Computed properties of Sr3ZrSn2O9 (Pmm2)

This crystal was modelled from Pb3ZrTi2O9 (Pmm2; itself made from PbTiO3 by substitution) by replacing Ti by Sn, then replacing Pb by Sr.

Method
PBEsol: plane-wave DFT (our DFT code), gave the structure
HSE06@PBE: hybrid DFT (GPAW), at the PBEsol geometry
MACE-MPA-0: machine-learned potential, relaxed for itself

Computing times, on virtual CPUs of a shared Intel Xeon (Granite Rapids) server
Method | k-points | One run
PBEsol (our DFT code) | 6×2×6 | 41 s on 1 CPU
r2SCAN (our DFT code) | 6×2×6 | 87 s on 1 CPU
HSE06@PBE (GPAW) | 4×1×4 | not given
MACE-MPA-0 | n/a | under 1 s on 1 CPU
One run is the wall time to compute the 15-atom cell from scratch, at fixed geometry with those k-points, plus any analysis of its bands, orbitals and charges, which differs between methods.

A machine-learned potential finds that this structure, once disturbed, distorts and gains at least 11 meV per atom.

Properties
Property | Method and value
Band gap (eV) | PBEsol gives 1.95, HSE06@PBE gives 3.63
Formation energy (eV/atom) | PBEsol gives −2.630, MACE-MPA-0 gives −2.676
Volume per atom (Å³) | PBEsol gives 13.62, MACE-MPA-0 gives 14.19
Harmonic-mean electron mass (m_e) | PBEsol gives 0.277
Harmonic-mean hole mass (m_e) | PBEsol gives 1.68
Mean electronic permittivity | PBEsol gives 4.40

In PBEsol the gap is indirect.

Stability
At 0 K, PBEsol finds a vibration that is very soft or unstable. Local-orbital vdW-DF-cx in the program SIESTA and r2SCAN in our DFT code relax the crystal into a higher symmetry, or very nearly so.

Structure
The crystal is orthorhombic (Pmm2). Its primitive cell in POSCAR format:
Sr3ZrSn2O9
1.0
4.0878 0 0
0 12.2036 0
0 0 4.0961
O Sn Zr Sr
9 2 1 3
Direct
0 0.8339 0.5416
0.5 0.669 0.5435
0.5 0.8339 0.0365
0 0.1661 0.5416
0.5 0 0.5403
0.5 0.1661 0.0365
0 0.5 0.5684
0.5 0.331 0.5435
0.5 0.5 0.0439
0.5 0.8343 0.5347
0.5 0.1657 0.5347
0.5 0.5 0.5371
0 0.6702 0.0199
0 0 0.0284
0 0.3298 0.0199